Orthorhombic CaLaAuCu from first principles

CaLaAuCu was derived from CaLaPdCu (Amm2) by replacing Pd by Au.

r2SCAN: meta-GGA DFT (our DFT code), gave the structure
HSE06: hybrid DFT (our DFT code), relaxed for itself
PBEsol: plane-wave DFT (our DFT code), relaxed for itself
SevenNet-0: machine-learned potential, relaxed for itself

Computing times, on virtual CPUs of a shared Intel Xeon server
Method | k-points | One run
r2SCAN (our DFT code) | 8×10×10 | 4.4 min on 2 CPUs
PBEsol (our DFT code) | 8×10×10 | 86 s on 1 CPU
MS-B86bl (VASP) | 8×10×10 | not given
r2SCAN+rVV10 (our DFT code) | 8×10×10 | 3.2 min on 1 CPU
HSE12s (our DFT code) | 7×8×8 | 3 min on 6 CPUs
HSE06 (our DFT code) | 7×8×8 | 2.5 min on 6 CPUs
SevenNet-0 | n/a | under 1 s on 1 CPU
One run is the wall time to compute the 4-atom cell from scratch, at fixed geometry with those k-points, plus any analysis of its bands, orbitals and charges, which differs between methods.

The Fermi velocity is from interpolated bands, which at times puts it 10 to 20% too low. HSE06 tends to make a metal's bands too wide and its moments too large, so a GGA is often nearer to measurement. The density of states is a broadened average over interpolated bands, and can be 20% or more from the value at the Fermi level itself.

The crystal is orthorhombic, Amm2 (No. 38), with a = 4.669 Å, b = 4.068 Å, c = 10.733 Å. Its sites are Ca 2a (0, 0, 0.0001); Cu 2b (1/2, 0, 0.5695); Au 2a (0, 0, 0.7106); La 2b (1/2, 0, 0.2779).

Property | r2SCAN | HSE06 | PBEsol | SevenNet-0
Formation energy (eV/atom) | −0.503 | −0.474 | −0.445 | −0.506
Volume per atom (Å³) | 25.48 | 26.12 | 24.55 | 25.79
Bulk modulus (GPa) | n/a | n/a | 56 | 53
Density of states at E_F (states/eV per atom) | 0.71 | 0.63 | 0.73 | n/a
Shear modulus (GPa) | n/a | n/a | 20 | 14
Debye temperature from elasticity (K) | n/a | n/a | 190 | 161
Highest phonon at Γ (cm⁻¹) | 189 | 180 | 191 | 151
Mean Fermi velocity (10⁵ m/s) | 4.1 | 4.4 | 3.9 | n/a

It has no band gap in r2SCAN. It has none in HSE12s or HSE06 either.

At 0 K, r2SCAN finds no imaginary vibration at the zone centre.